Relaxed structures: SnO2

Films of SnO2 with (001) faces were cut to different thicknesses. Each has the bulk's composition, and bare surfaces. The in-plane lattice was held at the bulk's, and all atoms relaxed.

The (001) surface of SnO2 (Fd-3m), 8.9 Å film, relaxed in r2SCAN (VASP):
24
Lattice="6.3243 0 0 0 6.3243 0 0 0 19.9906" pbc="T T F"
O 1.831 3.162 6.434
O 4.493 3.162 6.434
Sn 3.162 1.682 6.731
Sn 3.162 4.642 6.731
O 1.841 0 6.758
O 4.484 0 6.758
O 3.162 1.364 8.788
O 3.162 4.96 8.788
Sn 1.579 0 8.874
Sn 4.746 0 8.874
O 0 1.368 9.015
O 0 4.957 9.015
O 1.368 0 10.975
O 4.957 0 10.975
Sn 0 1.579 11.117
Sn 0 4.746 11.117
O 1.364 3.162 11.203
O 4.96 3.162 11.203
O 0 1.841 13.233
O 0 4.484 13.233
Sn 1.682 3.162 13.259
Sn 4.642 3.162 13.259
O 3.162 1.831 13.557
O 3.162 4.493 13.557

The (001) surface of SnO2 (Fd-3m), 8.9 Å film, relaxed in PBEsol (VASP):
24
Lattice="6.3284 0 0 0 6.3284 0 0 0 19.9906" pbc="T T F"
O 1.825 3.164 6.427
O 4.503 3.164 6.427
O 1.833 0 6.748
O 4.495 0 6.748
Sn 3.164 1.685 6.733
Sn 3.164 4.644 6.733
O 3.164 1.375 8.797
O 3.164 4.953 8.797
Sn 1.579 0 8.873
Sn 4.749 0 8.873
O 0 1.379 9.007
O 0 4.95 9.007
O 1.379 0 10.984
O 4.95 0 10.984
Sn 0 1.579 11.117
Sn 0 4.749 11.117
O 1.375 3.164 11.193
O 4.953 3.164 11.193
O 0 1.833 13.242
O 0 4.495 13.242
Sn 1.685 3.164 13.258
Sn 4.644 3.164 13.258
O 3.164 1.825 13.563
O 3.164 4.503 13.563
